Relaxed structures: Cs2PbSnCl6

In Cs2PbSnCl6, every Pb atom was replaced by Ge, Sr or Cd. Each began in the structure of Cs2PbSnCl6, and the atoms and the lattice relaxed within its symmetry.

Cs2GeSnCl6 (P4/mmm), unstable to distortion according to a learned potential, relaxed in PBEsol (VASP):
{"group": "P4/mmm", "cell": {"a": 5.394, "c": 10.741}, "sites": [["Cl", "2e", 0, 0.5, 0.5], ["Cl", "2f", 0, 0.5, 0], ["Cl", "2h", 0.5, 0.5, 0.2595], ["Cs", "2g", 0, 0, 0.2602], ["Ge", "1d", 0.5, 0.5, 0.5], ["Sn", "1c", 0.5, 0.5, 0]]}

Cs2CdSnCl6 (P4/mmm), held on the lattice of Cs2PbSnCl6, relaxed in PBEsol (VASP):
{"group": "P4/mmm", "cell": {"a": 5.577, "c": 11.143}, "sites": [["Cd", "1d", 0.5, 0.5, 0.5], ["Cl", "2e", 0, 0.5, 0.5], ["Cl", "2f", 0, 0.5, 0], ["Cl", "2h", 0.5, 0.5, 0.2671], ["Cs", "2g", 0, 0, 0.2749], ["Sn", "1c", 0.5, 0.5, 0]]}
